Relaxed structures: Sr2CuO3

In Sr2CuO3, one Sr atom in 10 was replaced by V or Cd. All runs used one cell of 30 atoms, in which the atoms and the lattice relaxed.

V substituting for Sr in Sr2CuO3 (Immm), 1 in 10, spin-polarized, relaxed in r2SCAN:
30
Lattice="-7.14 4.0325 0.0769 -5.2388 -1.9332 -6.3463 -5.3454 -1.8764 6.4172" pbc="T T T"
O -9.112 0.177 -6.176
Sr -7.061 0.099 -4.56
O -5.146 -1.798 -4.479
Sr -10.684 0.139 -4.305
O -6.879 -0.06 -2.162
O -13.675 -0.342 -2.092
O -10.408 0.363 -1.852
Sr -9.123 -1.738 -1.846
Sr -12.462 1.982 -1.768
Sr -8.792 2.195 -1.692
O -11.677 -1.856 -0.63
Cu -7.154 -0.108 -0.174
O -7.15 -1.988 -0.051
Cu -10.502 0.221 0.032
O -10.76 2.422 0.026
Cu -17.431 0.184 0.128
Cu -3.638 0.224 0.156
O -7.218 1.685 0.244
Cu -14.363 0.184 0.331
Sr -8.966 2.156 1.836
Sr -8.773 -1.819 1.946
O -10.535 0.066 1.924
Sr -12.367 2.097 2.034
O -3.535 0.072 2.107
O -14.158 0.315 2.295
O -6.749 -0.082 2.904
O -8.562 -1.366 4.445
V -7.519 0.096 4.432
Sr -10.737 0.022 4.624
O -12.046 1.981 4.583

V substituting for Sr in Sr2CuO3 (Immm), 1 in 10, spin-polarized, relaxed in PBEsol (doubtful):
30
Lattice="-7.0335 3.9836 0.0248 -5.2247 -1.9428 -6.2527 -5.2607 -1.9249 6.2764" pbc="T T T"
Sr -6.986 0.053 -4.536
O -5.11 -1.816 -4.404
Sr -10.524 0.103 -4.325
O -6.839 -0.077 -2.186
O -13.604 -0.305 -1.962
Sr -9.01 -1.788 -1.852
O -10.288 0.302 -1.911
Sr -12.308 1.957 -1.811
Sr -8.679 2.103 -1.74
O -11.48 -1.882 -0.678
Cu -7.094 -0.11 -0.164
O -7.082 -1.977 -0.064
Cu -17.243 0.077 0.019
Cu -10.385 0.168 -0.028
O -3.673 2.045 0.018
O -10.594 2.255 0.001
Cu -14.127 0.094 0.128
Cu -3.56 0.134 0.085
O -7.094 1.692 0.194
Sr -8.818 2.037 1.806
Sr -8.661 -1.889 1.881
O -10.401 -0.02 1.858
Sr -12.243 2.039 1.923
O -3.523 0.054 2.015
O -13.983 0.17 2.102
O -6.848 -0.066 2.849
O -8.448 -1.514 4.389
V -7.497 0.071 4.442
O -11.886 1.902 4.387
Sr -10.631 -0.082 4.463

Cd substituting for Sr in Sr2CuO3 (Immm), 1 in 10, relaxed in r2SCAN:
30
Lattice="-6.9577 3.9153 0 -5.2158 -1.9532 -6.273 -5.2158 -1.9532 6.273" pbc="T T T"
Sr -10.442 -0.011 -4.418
Sr -6.956 0.004 -4.44
O -5.21 -1.945 -4.341
O -13.884 -0.013 -1.93
O -10.486 -0.025 -1.937
O -6.956 0.004 -1.937
O -3.425 0.032 -1.937
Sr -8.74 -1.946 -1.848
Sr -12.186 1.949 -1.844
Sr -8.683 1.973 -1.844
O -10.502 -1.952 -0.035
O -6.972 -1.952 0
O -13.841 -1.948 -0.035
Cu -13.891 0 -0.002
Cu -10.471 0 -0.009
Cu -6.956 0.004 0.007
Cu -3.44 0.007 -0.009
Cu -0.021 0.007 -0.002
O -10.435 1.961 -0.011
O -6.939 1.959 0
Sr -8.685 -1.935 1.855
Sr -5.23 -1.927 1.861
O -13.917 -0.001 1.932
O -10.439 0.003 1.928
O -3.472 0.004 1.928
Sr -8.681 1.934 1.861
O -6.956 0.004 1.999
O -5.244 -1.933 4.343
Sr -10.388 0 4.425
Cd -6.956 0.004 4.437

Cd substituting for Sr in Sr2CuO3 (Immm), 1 in 10, relaxed in PBEsol:
30
Lattice="-6.9134 3.8992 0 -5.1828 -1.9456 -6.2209 -5.1828 -1.9456 6.2209" pbc="T T T"
Sr -10.376 -0.012 -4.381
Sr -6.912 0.003 -4.405
O -5.177 -1.939 -4.298
O -13.8 -0.009 -1.918
O -10.412 -0.019 -1.925
O -6.912 0.003 -1.928
O -3.411 0.026 -1.925
Sr -8.686 -1.938 -1.834
Sr -12.109 1.941 -1.828
Sr -8.627 1.965 -1.828
O -13.757 -1.94 -0.034
O -10.431 -1.945 -0.034
O -6.929 -1.942 -0.001
Cu -13.806 0.002 -0.001
Cu -10.401 0.001 -0.007
Cu -6.912 0.003 0.003
Cu -3.422 0.006 -0.007
Cu -0.017 0.005 -0.001
O -6.894 1.949 -0.001
O -10.368 1.953 -0.007
Sr -8.63 -1.927 1.84
Sr -5.198 -1.918 1.846
Sr -8.625 1.925 1.846
O -13.829 0 1.923
O -10.372 0.002 1.918
O -3.451 0.004 1.918
O -6.912 0.003 1.977
O -5.206 -1.93 4.302
Sr -10.32 -0.001 4.387
Cd -6.912 0.003 4.4
